Relaxed structures: Pb4Cd2Se3Te3

In Pb4Cd2Se3Te3, one Pb atom in 12 (site 2 of 4) was replaced by Ga or In. All runs used one cell of 36 atoms, in which the atoms and the lattice relaxed.

Pb4Cd2Se3Te3 (Cm), relaxed in LDA (CP2K):
{"group": "Cm", "cell": {"a": 14.026, "b": 4.291, "c": 12.141, "beta": 114.48}, "sites": [["Cd", "2a", 0.1732, 0.5, 0.5963], ["Cd", "2a", 0.313, 0, 0.8937], ["Pb", "2a", 0.0041, 0, 0.2613], ["Pb", "2a", 0.1563, 0.5, 0.0756], ["Pb", "2a", 0.3538, 0, 0.4311], ["Pb", "2a", 0.4952, 0.5, 0.7429], ["Se", "2a", 0.0253, 0, 0.5136], ["Se", "2a", 0.1678, 0.5, 0.8244], ["Se", "2a", 0.3253, 0, 0.6683], ["Te", "2a", 0.18, 0.5, 0.3503], ["Te", "2a", 0.3301, 0, 0.1549], ["Te", "2a", 0.4759, 0.5, 0.9877]]}

Ga substituting for Pb (site 2 of 4) in Pb4Cd2Se3Te3 (Cm), 1 in 12, relaxed in r2SCAN (our DFT code):
36
Lattice="7.2465 -6.576 -0.0189 -7.2465 -6.576 0.0189 5.3001 0 -11.2351" pbc="T T T"
Te 5.581 -8.794 -11.131
Te -1.613 -6.576 -11.053
Te 5.581 -4.358 -11.131
Cd 7.386 -6.576 -10.125
Cd 0.13 -8.789 -10.011
Cd 0.13 -4.363 -10.011
Se 9.252 -8.705 -9.284
Se 2.016 -6.576 -9.277
Se 9.252 -4.447 -9.284
Pb 11.153 -6.576 -8.36
Pb 3.973 -8.707 -8.348
Pb 3.973 -4.445 -8.348
Se 6.062 -6.576 -7.712
Se -0.896 -8.819 -7.463
Se -0.896 -4.333 -7.463
Cd 7.728 -8.593 -6.789
Cd 7.728 -4.559 -6.789
Cd 0.708 -6.576 -6.685
Se 9.513 -6.576 -5.843
Se 2.69 -8.433 -5.605
Se 2.69 -4.719 -5.605
Pb 4.42 -10.886 -4.81
Pb 4.42 -2.266 -4.81
Ga 4.157 -6.576 -4.479
Te 6.401 -8.625 -4.023
Te -0.774 -6.576 -3.955
Te 6.401 -4.527 -4.023
Pb 1.218 -8.833 -2.985
Pb 1.218 -4.319 -2.985
Pb 8.566 -6.576 -2.922
Te 3.222 -6.576 -1.806
Te -3.94 -8.791 -1.745
Te -3.94 -4.361 -1.745
Pb -1.878 -6.576 -0.857
Pb -1.895 -11 -0.83
Pb -1.895 -2.153 -0.83

Ga substituting for Pb (site 2 of 4) in Pb4Cd2Se3Te3 (Cm), 1 in 12, relaxed in PBEsol (our DFT code):
36
Lattice="7.0843 -6.4807 -0.0011 -7.0843 -6.4807 0.0011 5.1541 0 -11.1196" pbc="T T T"
Te 5.461 -8.664 -10.999
Te -1.584 -6.481 -10.964
Te 5.461 -4.298 -10.999
Cd 0.184 -8.661 -9.917
Cd 7.225 -6.481 -9.945
Cd 0.184 -4.301 -9.917
Se 8.988 -8.62 -9.166
Se 1.917 -6.481 -9.186
Se 8.988 -4.341 -9.166
Pb -3.165 -6.481 -8.252
Pb 3.905 -8.603 -8.242
Pb 3.905 -4.359 -8.242
Se 5.93 -6.481 -7.53
Se -1.023 -8.647 -7.408
Se -1.023 -4.315 -7.408
Cd 7.613 -8.549 -6.686
Cd 7.613 -4.413 -6.686
Cd 0.647 -6.481 -6.63
Se 9.343 -6.481 -5.748
Se 2.504 -8.366 -5.597
Se 2.504 -4.595 -5.597
Pb 4.27 -10.765 -4.779
Pb 4.27 -2.196 -4.779
Ga 4.056 -6.481 -4.489
Te 6.225 -8.488 -4.003
Te 6.225 -4.473 -4.003
Te -0.781 -6.481 -3.918
Pb 1.176 -8.716 -2.945
Pb 8.375 -6.481 -2.902
Pb 1.176 -4.245 -2.945
Te 3.126 -6.481 -1.795
Te -3.871 -8.66 -1.713
Te -3.871 -4.302 -1.713
Pb -1.821 -10.841 -0.862
Pb -1.821 -2.12 -0.862
Pb -1.809 -6.481 -0.841

Ga substituting for Pb (site 2 of 4) in Pb4Cd2Se3Te3 (Cm), 1 in 12, relaxed in LDA (CP2K):
36
Lattice="6.9899 -6.4073 0.0004 -6.9899 -6.4073 -0.0004 5.083 0 -10.997" pbc="T T T"
Te 5.352 -8.553 -10.887
Te -1.607 -6.407 -10.864
Te 5.352 -4.261 -10.887
Cd 0.184 -8.561 -9.833
Cd 7.136 -6.407 -9.806
Cd 0.184 -4.253 -9.833
Se 1.873 -10.687 -9.063
Se 1.898 -6.407 -9.088
Se 1.873 -2.127 -9.063
Pb -3.122 -6.407 -8.173
Pb 3.877 -8.48 -8.137
Pb 3.877 -4.334 -8.137
Se 5.854 -6.407 -7.38
Se -1.07 -8.532 -7.346
Se -1.07 -4.282 -7.346
Cd 7.59 -8.532 -6.562
Cd 0.612 -6.407 -6.555
Cd 7.59 -4.283 -6.562
Se 9.259 -6.407 -5.662
Se 2.412 -8.332 -5.564
Se 2.412 -4.483 -5.564
Pb 4.229 -10.654 -4.739
Pb 4.229 -2.161 -4.739
Ga 4.045 -6.407 -4.498
Te 6.16 -8.421 -3.935
Te -0.777 -6.407 -3.852
Te 6.16 -4.394 -3.935
Pb 1.176 -8.599 -2.901
Pb 8.262 -6.407 -2.884
Pb 1.176 -4.215 -2.901
Te 3.098 -6.407 -1.787
Te -3.832 -8.557 -1.716
Te -3.832 -4.257 -1.716
Pb -1.808 -10.703 -0.85
Pb -1.808 -2.111 -0.85
Pb -1.807 -6.407 -0.827

In substituting for Pb (site 2 of 4) in Pb4Cd2Se3Te3 (Cm), 1 in 12, relaxed in r2SCAN (our DFT code):
36
Lattice="7.2166 -6.5637 0.0075 -7.2166 -6.5637 -0.0075 5.2369 0 -11.2546" pbc="T T T"
Te 5.516 -8.758 -11.115
Te -1.667 -6.564 -11.111
Te 5.516 -4.37 -11.115
Cd 0.144 -8.769 -10.049
Cd 7.337 -6.564 -10.041
Cd 0.144 -4.359 -10.049
Se 9.085 -8.739 -9.26
Se 1.912 -6.564 -9.287
Se 9.085 -4.388 -9.26
Pb -3.256 -6.564 -8.367
Pb 3.969 -8.701 -8.348
Pb 3.969 -4.427 -8.348
Se -1.123 -8.738 -7.522
Se 5.998 -6.564 -7.529
Se -1.123 -4.389 -7.522
Cd 7.82 -8.734 -6.725
Cd 0.631 -6.564 -6.723
Cd 7.82 -4.393 -6.725
Se 9.537 -6.564 -5.795
Se 2.416 -8.615 -5.731
Se 2.416 -4.512 -5.731
Pb 4.388 -10.925 -4.846
In 4.288 -6.564 -4.754
Pb 4.388 -2.203 -4.846
Te 6.425 -8.689 -4.009
Te 6.425 -4.438 -4.009
Te -0.785 -6.564 -3.946
Pb 1.269 -8.772 -2.951
Pb 1.269 -4.355 -2.951
Pb 8.54 -6.564 -2.929
Te -3.937 -8.765 -1.757
Te 3.244 -6.564 -1.788
Te -3.937 -4.362 -1.757
Pb -1.867 -10.956 -0.862
Pb -1.867 -2.171 -0.862
Pb -1.872 -6.564 -0.842

In substituting for Pb (site 2 of 4) in Pb4Cd2Se3Te3 (Cm), 1 in 12, relaxed in PBEsol (our DFT code):
36
Lattice="7.0883 -6.4831 0.023 -7.0883 -6.4831 -0.023 5.1195 0 -11.1313" pbc="T T T"
Te 5.427 -8.65 -10.986
Te -1.64 -6.483 -11.006
Te 5.427 -4.316 -10.986
Cd 0.144 -8.652 -9.947
Cd 7.206 -6.483 -9.922
Cd 0.144 -4.314 -9.947
Se 8.911 -8.634 -9.158
Se 1.853 -6.483 -9.194
Se 8.911 -4.332 -9.158
Pb 3.888 -8.609 -8.253
Pb -3.208 -6.483 -8.293
Pb 3.888 -4.357 -8.253
Se -1.145 -8.631 -7.447
Se 5.879 -6.483 -7.407
Se -1.145 -4.335 -7.447
Cd 0.587 -6.483 -6.66
Cd 7.684 -8.655 -6.633
Cd 7.684 -4.312 -6.633
Se 2.311 -8.534 -5.692
Se 9.346 -6.483 -5.72
Se 2.311 -4.432 -5.692
Pb 4.264 -10.795 -4.789
Pb 4.264 -2.171 -4.789
In 4.214 -6.483 -4.739
Te 6.296 -8.587 -3.958
Te 6.296 -4.379 -3.958
Te -0.786 -6.483 -3.917
Pb 1.237 -8.664 -2.912
Pb 8.374 -6.483 -2.884
Pb 1.237 -4.303 -2.912
Te 3.18 -6.483 -1.754
Te -3.881 -8.652 -1.722
Te -3.881 -4.314 -1.722
Pb -1.816 -10.821 -0.866
Pb -1.816 -2.145 -0.866
Pb -1.815 -6.483 -0.837

In substituting for Pb (site 2 of 4) in Pb4Cd2Se3Te3 (Cm), 1 in 12, relaxed in LDA (CP2K):
36
Lattice="7.0018 -6.4244 0.0206 -7.0018 -6.4244 -0.0206 5.0604 0 -11.011" pbc="T T T"
Te 5.325 -8.57 -10.875
Te -1.654 -6.424 -10.893
Te 5.325 -4.279 -10.875
Cd 0.147 -8.577 -9.858
Cd 0.147 -4.272 -9.858
Cd 7.132 -6.424 -9.841
Se 8.814 -8.562 -9.057
Se 1.848 -6.424 -9.088
Se 8.814 -4.287 -9.057
Pb 3.844 -8.525 -8.167
Pb -3.16 -6.424 -8.201
Pb 3.844 -4.323 -8.167
Se -1.152 -8.547 -7.37
Se -1.152 -4.302 -7.37
Se 5.798 -6.424 -7.328
Cd 0.577 -6.424 -6.573
Cd 7.61 -8.587 -6.545
Cd 7.61 -4.262 -6.545
Se 2.298 -8.466 -5.615
Se 9.257 -6.424 -5.64
Se 2.298 -4.383 -5.615
Pb 4.235 -10.7 -4.747
In 4.182 -6.424 -4.714
Pb 4.235 -2.149 -4.747
Te 6.227 -8.521 -3.89
Te 6.227 -4.328 -3.89
Te -0.774 -6.424 -3.849
Pb 1.232 -8.581 -2.883
Pb 8.277 -6.424 -2.863
Pb 1.232 -4.268 -2.883
Te -3.839 -8.572 -1.719
Te 3.141 -6.424 -1.739
Te -3.839 -4.277 -1.719
Pb -1.807 -10.719 -0.854
Pb -1.807 -2.13 -0.854
Pb -1.812 -6.424 -0.826
